Computed properties of Ni2VSb (Fm-3m)

Ni2VSb was built from Ni2MnSn (Fm-3m) by replacing Sn by In, then replacing In by Sb, then replacing Mn by V.

Method
Our DFT code relaxed the cell in PBE, with our DFT code's soft PAW datasets, plane waves to 420 eV, Gaussian smearing of 0.1 eV. That geometry also served for r2SCAN (VASP). A copy was also relaxed with the machine-learned potential PET-OMat-S and AM05 (VASP).

Computing times, on virtual CPUs of a shared Intel Xeon (Granite Rapids) server
Method | k-points | One run
PBE (our DFT code) | 11×11×11 | 43 s on 1 CPU
AM05 (VASP) | 11×11×11 | not given
r2SCAN (VASP) | 11×11×11 | not given
PET-OMat-S | n/a | under 1 s on 1 CPU
One run is the wall time to compute the 4-atom cell from scratch, at fixed geometry with those k-points, plus any analysis of its bands, orbitals and charges, which differs between methods.

A machine-learned potential finds that this structure, once disturbed, distorts and gains at least 32 meV per atom. The density of states is a broadened average over interpolated bands, and can be 20% or more from the value at the Fermi level itself. The Fermi velocity is from interpolated bands, which at times puts it 10 to 20% too low. Bulk Ni2VSb was computed with parallel spins. At its relaxed geometry under PBE, the lower of two antiparallel starts ends within 15 meV per magnetic atom, so the true order is left open.

Structure
The crystal is cubic (Fm-3m). Its primitive cell in extended XYZ format, in Å:
4
Lattice="0 3.0333 3.0333 3.0333 0 3.0333 3.0333 3.0333 0" pbc="T T T"
V 0 0 0
Ni 4.55 4.55 4.55
Ni 1.517 1.517 1.517
Sb 3.033 3.033 3.033

Properties
Property | PBE | PET-OMat-S | r2SCAN | AM05
Formation energy (eV/atom) | −0.039 | −0.043 | n/a | −0.096
Spin moment per atom (μB) | 0.41 | n/a | 0.54 | 0.39
Volume per atom (Å³) | 13.96 | 13.95 | n/a | 13.31
Density of states at E_F (states/eV per atom) | 1.07 | n/a | 0.85 | 1.05
Highest phonon at Γ (cm⁻¹) | 186 | 177 | n/a | n/a
Mean Fermi velocity (10⁵ m/s) | 2.0 | n/a | 2.5 | 2.0

It has no band gap in PBE, and the states at the Fermi level are mainly V d and Ni d. Local-orbital PBE in the program CP2K has no result, as it failed a test of convergence.

Stability
At 0 K, PBE finds it unstable against strain.